Relaxed structures: SrZn2O3

Biaxial strain was applied to SrZn2O3 in the (001) plane. Positive strain is tensile. Indices refer to the conventional cell of the ordered crystal (Immm). The atoms and the rest of the lattice relaxed, so that the only stress is the imposed one.

SrZn2O3 (Immm), relaxed in PBEsol (Quantum ESPRESSO):
{"group": "Immm", "cell": {"a": 3.301, "b": 4.255, "c": 10.412}, "sites": [["O", "2c", 0, 0, 0.5], ["O", "4j", 0, 0.5, 0.303], ["Sr", "2a", 0, 0, 0], ["Zn", "4i", 0, 0, 0.312]]}

SrZn2O3 (Immm), relaxed in MS1 (VASP):
{"group": "Immm", "cell": {"a": 3.354, "b": 4.302, "c": 10.508}, "sites": [["O", "2c", 0, 0, 0.5], ["O", "4j", 0, 0.5, 0.3014], ["Sr", "2a", 0, 0, 0], ["Zn", "4i", 0, 0, 0.3113]]}

SrZn2O3 (Immm), relaxed in vdW-DF2 (SIESTA):
{"group": "Immm", "cell": {"a": 3.409, "b": 4.365, "c": 10.836}, "sites": [["O", "2c", 0, 0, 0.5], ["O", "4j", 0, 0.5, 0.3037], ["Sr", "2a", 0, 0, 0], ["Zn", "4i", 0, 0, 0.3116]]}

SrZn2O3 (Immm), -1.5% biaxial strain in the (001) plane, relaxed in PBEsol (Quantum ESPRESSO):
{"group": "Immm", "cell": {"a": 3.251, "b": 4.192, "c": 10.542}, "sites": [["O", "2c", 0, 0, 0.5], ["O", "4j", 0, 0.5, 0.3043], ["Sr", "2a", 0, 0, 0], ["Zn", "4i", 0, 0, 0.3129]]}

SrZn2O3 (Immm), -1.5% biaxial strain in the (001) plane, relaxed in r2SCAN (VASP):
{"group": "Immm", "cell": {"a": 3.279, "b": 4.205, "c": 10.588}, "sites": [["O", "2c", 0, 0, 0.5], ["O", "4j", 0, 0.5, 0.3029], ["Sr", "2a", 0, 0, 0], ["Zn", "4i", 0, 0, 0.3128]]}

SrZn2O3 (Immm), -1.5% biaxial strain in the (001) plane, relaxed in MS1 (VASP):
{"group": "Immm", "cell": {"a": 3.304, "b": 4.239, "c": 10.641}, "sites": [["O", "2c", 0, 0, 0.5], ["O", "4j", 0, 0.5, 0.3027], ["Sr", "2a", 0, 0, 0], ["Zn", "4i", 0, 0, 0.3123]]}

SrZn2O3 (Immm), -1.5% biaxial strain in the (001) plane, relaxed in vdW-DF2 (SIESTA):
{"group": "Immm", "cell": {"a": 3.357, "b": 4.299, "c": 10.956}, "sites": [["O", "2c", 0, 0, 0.5], ["O", "4j", 0, 0.5, 0.3048], ["Sr", "2a", 0, 0, 0], ["Zn", "4i", 0, 0, 0.3121]]}

SrZn2O3 (Immm), -3% biaxial strain in the (001) plane, relaxed in PBEsol (Quantum ESPRESSO):
{"group": "Immm", "cell": {"a": 3.202, "b": 4.128, "c": 10.687}, "sites": [["O", "2c", 0, 0, 0.5], ["O", "4j", 0, 0.5, 0.3056], ["Sr", "2a", 0, 0, 0], ["Zn", "4i", 0, 0, 0.3139]]}

SrZn2O3 (Immm), -3% biaxial strain in the (001) plane, relaxed in r2SCAN (VASP):
{"group": "Immm", "cell": {"a": 3.229, "b": 4.141, "c": 10.729}, "sites": [["O", "2c", 0, 0, 0.5], ["O", "4j", 0, 0.5, 0.3043], ["Sr", "2a", 0, 0, 0], ["Zn", "4i", 0, 0, 0.3136]]}

SrZn2O3 (Immm), -3% biaxial strain in the (001) plane, relaxed in MS1 (VASP):
{"group": "Immm", "cell": {"a": 3.254, "b": 4.175, "c": 10.765}, "sites": [["O", "2c", 0, 0, 0.5], ["O", "4j", 0, 0.5, 0.3043], ["Sr", "2a", 0, 0, 0], ["Zn", "4i", 0, 0, 0.3126]]}

SrZn2O3 (Immm), -3% biaxial strain in the (001) plane, relaxed in vdW-DF2 (SIESTA):
{"group": "Immm", "cell": {"a": 3.306, "b": 4.234, "c": 11.112}, "sites": [["O", "2c", 0, 0, 0.5], ["O", "4j", 0, 0.5, 0.3059], ["Sr", "2a", 0, 0, 0], ["Zn", "4i", 0, 0, 0.3128]]}

SrZn2O3 (Immm), -4.5% biaxial strain in the (001) plane, relaxed in PBEsol (Quantum ESPRESSO):
{"group": "Immm", "cell": {"a": 3.152, "b": 4.064, "c": 10.85}, "sites": [["O", "2c", 0, 0, 0.5], ["O", "4j", 0, 0.5, 0.307], ["Sr", "2a", 0, 0, 0], ["Zn", "4i", 0, 0, 0.3148]]}

SrZn2O3 (Immm), -4.5% biaxial strain in the (001) plane, relaxed in r2SCAN (VASP):
{"group": "Immm", "cell": {"a": 3.179, "b": 4.077, "c": 10.891}, "sites": [["O", "2c", 0, 0, 0.5], ["O", "4j", 0, 0.5, 0.3057], ["Sr", "2a", 0, 0, 0], ["Zn", "4i", 0, 0, 0.3145]]}

SrZn2O3 (Immm), -4.5% biaxial strain in the (001) plane, relaxed in MS1 (VASP):
{"group": "Immm", "cell": {"a": 3.204, "b": 4.11, "c": 10.93}, "sites": [["O", "2c", 0, 0, 0.5], ["O", "4j", 0, 0.5, 0.3057], ["Sr", "2a", 0, 0, 0], ["Zn", "4i", 0, 0, 0.3133]]}

SrZn2O3 (Immm), -4.5% biaxial strain in the (001) plane, relaxed in vdW-DF2 (SIESTA):
{"group": "Immm", "cell": {"a": 3.255, "b": 4.168, "c": 11.264}, "sites": [["O", "2c", 0, 0, 0.5], ["O", "4j", 0, 0.5, 0.3071], ["Sr", "2a", 0, 0, 0], ["Zn", "4i", 0, 0, 0.3132]]}

SrZn2O3 (Immm), -4.5% biaxial strain in the (001) plane, other dimensions held, relaxed in PBEsol (Quantum ESPRESSO):
{"group": "Immm", "cell": {"a": 3.152, "b": 4.064, "c": 10.412}, "sites": [["O", "2c", 0, 0, 0.5], ["O", "4j", 0, 0.5, 0.3069], ["Sr", "2a", 0, 0, 0], ["Zn", "4i", 0, 0, 0.3137]]}

SrZn2O3 (Immm), -4.5% biaxial strain in the (001) plane, other dimensions held, relaxed in r2SCAN (VASP):
{"group": "Immm", "cell": {"a": 3.179, "b": 4.077, "c": 10.457}, "sites": [["O", "2c", 0, 0, 0.5], ["O", "4j", 0, 0.5, 0.3056], ["Sr", "2a", 0, 0, 0], ["Zn", "4i", 0, 0, 0.3134]]}

SrZn2O3 (Immm), -4.5% biaxial strain in the (001) plane, other dimensions held, relaxed in MS1 (VASP):
{"group": "Immm", "cell": {"a": 3.204, "b": 4.11, "c": 10.499}, "sites": [["O", "2c", 0, 0, 0.5], ["O", "4j", 0, 0.5, 0.3053], ["Sr", "2a", 0, 0, 0], ["Zn", "4i", 0, 0, 0.3138]]}

SrZn2O3 (Immm), -4.5% biaxial strain in the (001) plane, other dimensions held, relaxed in vdW-DF2 (SIESTA):
{"group": "Immm", "cell": {"a": 3.255, "b": 4.168, "c": 10.835}, "sites": [["O", "2c", 0, 0, 0.5], ["O", "4j", 0, 0.5, 0.307], ["Sr", "2a", 0, 0, 0], ["Zn", "4i", 0, 0, 0.3129]]}
